Relaxed structures: AgNiAsCl

Biaxial strain was applied to AgNiAsCl in the (0001) plane. Positive strain is tensile. Indices refer to the conventional cell of the ordered crystal (R3m). The atoms and the rest of the lattice relaxed, so that the only stress is the imposed one.

AgNiAsCl (R3m), -1.5% biaxial strain in the (0001) plane, relaxed in PBEsol (VASP):
{"group": "R3m", "cell": {"a": 3.215, "c": 22.794}, "sites": [["Ag", "3a", 0, 0, 0.8401], ["As", "3a", 0, 0, 0.7319], ["Cl", "3a", 0, 0, 0.2667], ["Ni", "3a", 0, 0, 0.0055]]}

AgNiAsCl (R3m), -0.75% biaxial strain in the (0001) plane, relaxed in PBEsol (VASP):
{"group": "R3m", "cell": {"a": 3.239, "c": 22.669}, "sites": [["Ag", "3a", 0, 0, 0.1597], ["As", "3a", 0, 0, 0.2684], ["Cl", "3a", 0, 0, 0.7333], ["Ni", "3a", 0, 0, 0.9943]]}

AgNiAsCl (R3m), +0.75% biaxial strain in the (0001) plane, relaxed in PBEsol (VASP):
{"group": "R3m", "cell": {"a": 3.288, "c": 22.425}, "sites": [["Ag", "3a", 0, 0, 0.8406], ["As", "3a", 0, 0, 0.731], ["Cl", "3a", 0, 0, 0.2666], ["Ni", "3a", 0, 0, 0.0059]]}

AgNiAsCl (R3m), +1.5% biaxial strain in the (0001) plane, relaxed in PBEsol (VASP):
{"group": "R3m", "cell": {"a": 3.313, "c": 22.301}, "sites": [["Ag", "3a", 0, 0, 0.1591], ["As", "3a", 0, 0, 0.2692], ["Cl", "3a", 0, 0, 0.7335], ["Ni", "3a", 0, 0, 0.994]]}

AgNiAsCl (R3m), +1.5% biaxial strain in the (0001) plane, other dimensions held, relaxed in PBEsol (VASP):
{"group": "R3m", "cell": {"a": 3.313, "c": 22.548}, "sites": [["Ag", "3a", 0, 0, 0.1597], ["As", "3a", 0, 0, 0.2693], ["Cl", "3a", 0, 0, 0.7331], ["Ni", "3a", 0, 0, 0.9938]]}
